Al2B4N3As3 (Amm2)

Al2B4N3As3 was built from Al2B4N3P3 (Amm2; itself made from BN by substitution) by replacing P by As.

Structure relaxed by r2SCAN+rVV10 in the program VASP. Also run on that structure: the hybrid HSEsol (VASP) and LDA (GPAW). Relaxed separately: rev-vdW-DF2 (VASP).

Computing times, on virtual CPUs of a shared Intel Xeon server
Method | k-points | One run
r2SCAN+rVV10 (VASP) | 9×9×4 | not given
rev-vdW-DF2 (VASP) | 9×9×4 | not given
LDA (GPAW) | 9×9×4 | 14 min on 2 CPUs
LAK (VASP) | 9×9×4 | not given
HSEsol (VASP) | 5×5×3 | not given
One run is the wall time to compute the 12-atom cell from scratch, at fixed geometry with those k-points, plus any analysis of its bands, orbitals and charges, which differs between methods.

A machine-learned potential finds that this structure, once disturbed, distorts and gains at least 335 meV per atom.

data_Al2B4N3As3
_symmetry_space_group_name_H-M 'Amm2'
_symmetry_Int_Tables_number 38
_cell_length_a 6.94
_cell_length_b 3.176
_cell_length_c 16.537
_cell_angle_alpha 90
_cell_angle_beta 90
_cell_angle_gamma 90
loop_
_atom_site_label
_atom_site_fract_x
_atom_site_fract_y
_atom_site_fract_z
B1 0.5 0 0.0482
B2 0 0 0.9619
B3 0.5 0 0.374
B4 0 0 0.267
N1 0 0 0.7239
N2 0 0 0.0498
N3 0.5 0 0.2891
Al1 0.5 0 0.7438
Al2 0 0 0.6078
As1 0 0 0.3899
As2 0.5 0 0.6083
As3 0.5 0 0.9364

Property | Method and value
Band gap (eV) | r2SCAN+rVV10 gives 0.81, HSEsol gives 1.09, rev-vdW-DF2 gives 0.46, LDA gives 0.49
Formation energy (eV/atom) | r2SCAN+rVV10 gives −0.150, rev-vdW-DF2 gives −0.069
Volume per atom (Å³) | r2SCAN+rVV10 gives 15.19, rev-vdW-DF2 gives 15.10
Harmonic-mean electron mass (m_e) | r2SCAN+rVV10 gives 0.604
Harmonic-mean hole mass (m_e) | r2SCAN+rVV10 gives 0.57, rev-vdW-DF2 gives 0.54

In r2SCAN+rVV10 the gap is indirect; the valence edge is mainly As p; the conduction edge is mainly B p.